Relaxed structures: Ti2N

One point defect at a time was put into Ti2N: N vacancy; H interstitial. The perfect cell has 30 atoms. Its lattice was held, and the atoms relaxed.

A neutral N vacancy in Ti2N (I41/amd), 30-atom cell, relaxed in PBE (Quantum ESPRESSO):
{"group": "I-4", "cell": {"a": 9.272, "c": 8.872}, "sites": [["N", "2b", 0, 0, 0.5], ["N", "8g", 0.0991, 0.3001, 0.9981], ["N", "8g", 0.0999, 0.8, 0.2504], ["Ti", "4e", 0, 0, 0.2678], ["Ti", "4f", 0, 0.5, 0.5114], ["Ti", "8g", 0.0934, 0.7959, 0.4839], ["Ti", "8g", 0.0998, 0.3, 0.2305], ["Ti", "8g", 0.101, 0.3002, 0.7659], ["Ti", "8g", 0.1024, 0.798, 0.0179]]}

A neutral H interstitial in Ti2N (I41/amd), 30-atom cell, relaxed in PBE (Quantum ESPRESSO):
{"group": "I-4", "cell": {"a": 9.272, "c": 8.872}, "sites": [["H", "2c", 0, 0.5, 0.25], ["N", "2b", 0, 0, 0.5], ["N", "2d", 0, 0.5, 0.75], ["N", "8g", 0.1003, 0.2996, 0.0003], ["N", "8g", 0.1003, 0.8004, 0.25], ["Ti", "4e", 0, 0, 0.2689], ["Ti", "4f", 0, 0.5, 0.5187], ["Ti", "8g", 0.0995, 0.8004, 0.0188], ["Ti", "8g", 0.0997, 0.3001, 0.769], ["Ti", "8g", 0.101, 0.2978, 0.2318], ["Ti", "8g", 0.1015, 0.8009, 0.4814]]}
